Computed properties of W3NbC4 (Cmm2)

This crystal was derived from W3MoC4 (Cmm2; itself made from WC by substitution) by replacing Mo by Nb.

We optimised the atoms and lattice with plane-wave r2SCAN in our DFT code, keeping the symmetry. For comparison we relaxed it with PBEsol (our DFT code).

Computing times, on virtual CPUs of a shared AMD EPYC server
Method | k-points | One run
r2SCAN (our DFT code) | 9×9×7 | 79 s on 1 CPU
PBEsol (our DFT code) | 9×9×7 | 48 s on 1 CPU
revTPSS (VASP) | 9×9×7 | not given
mBEEF (VASP) | 9×9×7 | not given
HSE06 (our DFT code) | 7×7×6 | 1.9 min on 2 CPUs
One run is the wall time to compute the 8-atom cell from scratch, at fixed geometry with those k-points, plus any analysis of its bands, orbitals and charges, which differs between methods.

The formation energy's elemental references include diamond-cubic C. The resistivity is only the part that phonons cause in a perfect, ordered crystal, by the Boltzmann equation with harmonic phonons and no thermal expansion. In tests, half of 74 compounds measured 1.1 to 2 times r2SCAN's value, or 1.2 to 2.1 times PBEsol's, in part from their defects. A quarter measured more, carbides often several times as much, and a few about a third less than was computed. Spin-orbit coupling is left out, and can matter with W: in tests with Ta, W, Re, Ir and Pt, leaving it out put the resistivity 4 to 36% low. The mean over directions is the inverse of the mean conductivity, and is near a polycrystal's value.

The crystal is orthorhombic (Cmm2). Its primitive cell in fractional coordinates:
a, b, c = 4.095, 4.095, 5.097 Å; α, β, γ = 90°, 90°, 91.98°
C 0 0.5 0.1716
C 0.5 0 0.1716
C 0.2557 0.2557 0.662
C 0.7443 0.7443 0.662
Nb 0 0 0.0009
W 0.5 0.5 0.0004
W 0.251 0.749 0.4991
W 0.749 0.251 0.4991

Property | Method and value
Formation energy (eV/atom) | r2SCAN gives −0.227, PBEsol gives −0.231
Volume per atom (Å³) | r2SCAN gives 10.68, PBEsol gives 10.52
Resistivity from phonons at 300 K (mean over directions), in μΩ cm | r2SCAN gives 18.1, PBEsol gives 16.3
Bulk modulus (GPa) | PBEsol gives 375

It has no band gap in r2SCAN, and the states at the Fermi level are mainly W d and C p. It has none in HSE06 either. mBEEF in the program VASP disagrees on the formation energy, giving −0.102 eV/atom.

At 0 K, r2SCAN finds no imaginary vibration in a supercell of 144 atoms.